Relaxed structures: FePt4Ni4

A uniaxial stress strained FePt4Ni4 along [100]. Positive strain is tensile. Indices refer to the conventional cell of the ordered crystal (I4/mmm). The atoms and the rest of the lattice relaxed, so that the only stress is the imposed one.

FePt4Ni4 (I4/mmm), -0.8% uniaxial strain along [100], spin-polarized, relaxed in PBEsol (VASP):
{"group": "Immm", "cell": {"a": 3.742, "b": 7.762, "c": 7.829}, "sites": [["Fe", "2a", 0, 0, 0], ["Ni", "8l", 0, 0.3389, 0.339], ["Pt", "4g", 0, 0.3207, 0], ["Pt", "4i", 0, 0, 0.3201]]}

FePt4Ni4 (I4/mmm), -1.6% uniaxial strain along [100], spin-polarized, relaxed in PBEsol (VASP):
{"group": "Immm", "cell": {"a": 3.758, "b": 7.7, "c": 7.833}, "sites": [["Fe", "2a", 0, 0, 0], ["Ni", "8l", 0, 0.339, 0.3392], ["Pt", "4g", 0, 0.321, 0], ["Pt", "4i", 0, 0, 0.3198]]}

FePt4Ni4 (I4/mmm), -2.4% uniaxial strain along [100], spin-polarized, relaxed in PBEsol (VASP):
{"group": "Immm", "cell": {"a": 3.774, "b": 7.637, "c": 7.837}, "sites": [["Fe", "2a", 0, 0, 0], ["Ni", "8l", 0, 0.339, 0.3394], ["Pt", "4g", 0, 0.3213, 0], ["Pt", "4i", 0, 0, 0.3195]]}

FePt4Ni4 (I4/mmm), -2.4% uniaxial strain along [100], other dimensions held, spin-polarized, relaxed in PBEsol (VASP):
{"group": "Immm", "cell": {"a": 3.725, "b": 7.637, "c": 7.825}, "sites": [["Fe", "2a", 0, 0, 0], ["Ni", "8l", 0, 0.339, 0.3393], ["Pt", "4g", 0, 0.3212, 0], ["Pt", "4i", 0, 0, 0.3195]]}
